Relaxed structures: WSnO4

Shear strain was applied to WSnO4 between [001] and [100]. The strain is the decrease of the right angle between them, in hundredths of a radian. Only the atoms relaxed in the strained cells.

WSnO4 (Pnna), relaxed in HSE06 (VASP):
{"group": "Pnna", "cell": {"a": 5.636, "b": 11.732, "c": 5.028}, "sites": [["O", "8e", 0.0972, 0.1051, 0.8964], ["O", "8e", 0.131, 0.7045, 0.9986], ["Sn", "4c", 0.25, 0, 0.2122], ["W", "4d", 0.1614, 0.25, 0.75]]}

WSnO4 (Pnna), +1.5% shear strain between [001] and [100], relaxed in HSE06 (VASP):
{"group": "P2_1/c", "cell": {"a": 5.027, "b": 11.729, "c": 7.496, "beta": 131.25}, "sites": [["O", "4e", 0.0065, 0.6054, 0.4023], ["O", "4e", 0.1342, 0.7047, 0.132], ["O", "4e", 0.3009, 0.6049, 0.9034], ["O", "4e", 0.3643, 0.2041, 0.8692], ["Sn", "4e", 0.4609, 0.0015, 0.2484], ["W", "4e", 0.0861, 0.749, 0.8391]]}

WSnO4 (Pnna), +1.5% shear strain between [001] and [100], relaxed in PBEsol (VASP):
{"group": "P2_1/c", "cell": {"a": 4.981, "b": 11.746, "c": 7.424, "beta": 131.28}, "sites": [["O", "4e", 0.0065, 0.6041, 0.4067], ["O", "4e", 0.1427, 0.7026, 0.1378], ["O", "4e", 0.3083, 0.6037, 0.9065], ["O", "4e", 0.3638, 0.2026, 0.8643], ["Sn", "4e", 0.4681, 0.0013, 0.2471], ["W", "4e", 0.0988, 0.7486, 0.8536]]}

WSnO4 (Pnna), +1.5% shear strain between [001] and [100], relaxed in r2SCAN (VASP):
{"group": "P2_1/c", "cell": {"a": 5.013, "b": 11.762, "c": 7.471, "beta": 131.27}, "sites": [["O", "4e", 0.0044, 0.6047, 0.4036], ["O", "4e", 0.1375, 0.7036, 0.1335], ["O", "4e", 0.3052, 0.6042, 0.9043], ["O", "4e", 0.365, 0.2031, 0.8683], ["Sn", "4e", 0.4636, 0.0014, 0.2479], ["W", "4e", 0.091, 0.7489, 0.8443]]}

WSnO4 (Pnna), +3% shear strain between [001] and [100], relaxed in HSE06 (VASP):
{"group": "P2_1/c", "cell": {"a": 5.027, "b": 11.729, "c": 7.44, "beta": 130.77}, "sites": [["O", "4e", 0.0068, 0.6057, 0.4022], ["O", "4e", 0.1388, 0.7048, 0.1335], ["O", "4e", 0.3022, 0.6046, 0.9038], ["O", "4e", 0.3609, 0.2037, 0.8686], ["Sn", "4e", 0.4586, 0.0028, 0.2462], ["W", "4e", 0.0845, 0.748, 0.8405]]}

WSnO4 (Pnna), +3% shear strain between [001] and [100], relaxed in PBEsol (VASP):
{"group": "P2_1/c", "cell": {"a": 4.982, "b": 11.746, "c": 7.368, "beta": 130.8}, "sites": [["O", "4e", 0.0076, 0.6041, 0.4072], ["O", "4e", 0.1472, 0.7026, 0.1403], ["O", "4e", 0.3098, 0.6036, 0.9067], ["O", "4e", 0.3611, 0.2024, 0.8633], ["Sn", "4e", 0.4654, 0.0025, 0.2444], ["W", "4e", 0.0956, 0.7472, 0.8561]]}

WSnO4 (Pnna), +3% shear strain between [001] and [100], relaxed in r2SCAN (VASP):
{"group": "P2_1/c", "cell": {"a": 5.013, "b": 11.762, "c": 7.415, "beta": 130.79}, "sites": [["O", "4e", 0.0046, 0.6048, 0.4036], ["O", "4e", 0.1412, 0.7036, 0.135], ["O", "4e", 0.306, 0.604, 0.9043], ["O", "4e", 0.3627, 0.2028, 0.8679], ["Sn", "4e", 0.4614, 0.0025, 0.2456], ["W", "4e", 0.0881, 0.7478, 0.8458]]}

WSnO4 (Pnna), +4.5% shear strain between [001] and [100], relaxed in HSE06 (VASP):
{"group": "P2_1/c", "cell": {"a": 5.028, "b": 11.729, "c": 7.383, "beta": 130.29}, "sites": [["O", "4e", 0.0072, 0.6058, 0.4025], ["O", "4e", 0.1432, 0.7048, 0.1354], ["O", "4e", 0.3035, 0.6045, 0.9041], ["O", "4e", 0.3574, 0.2032, 0.8672], ["Sn", "4e", 0.4561, 0.0037, 0.2436], ["W", "4e", 0.0831, 0.7471, 0.8422]]}

WSnO4 (Pnna), +4.5% shear strain between [001] and [100], relaxed in PBEsol (VASP):
{"group": "P2_1/c", "cell": {"a": 4.982, "b": 11.746, "c": 7.312, "beta": 130.32}, "sites": [["O", "4e", 0.0086, 0.604, 0.4085], ["O", "4e", 0.1506, 0.702, 0.1436], ["O", "4e", 0.3104, 0.6036, 0.9066], ["O", "4e", 0.3591, 0.2023, 0.8607], ["Sn", "4e", 0.4619, 0.0032, 0.2411], ["W", "4e", 0.0932, 0.7457, 0.8608]]}

WSnO4 (Pnna), +4.5% shear strain between [001] and [100], relaxed in r2SCAN (VASP):
{"group": "P2_1/c", "cell": {"a": 5.014, "b": 11.762, "c": 7.359, "beta": 130.31}, "sites": [["O", "4e", 0.0045, 0.605, 0.4042], ["O", "4e", 0.1446, 0.7033, 0.1371], ["O", "4e", 0.3062, 0.6038, 0.9043], ["O", "4e", 0.3605, 0.2025, 0.8665], ["Sn", "4e", 0.4586, 0.0032, 0.2429], ["W", "4e", 0.0855, 0.7466, 0.8482]]}
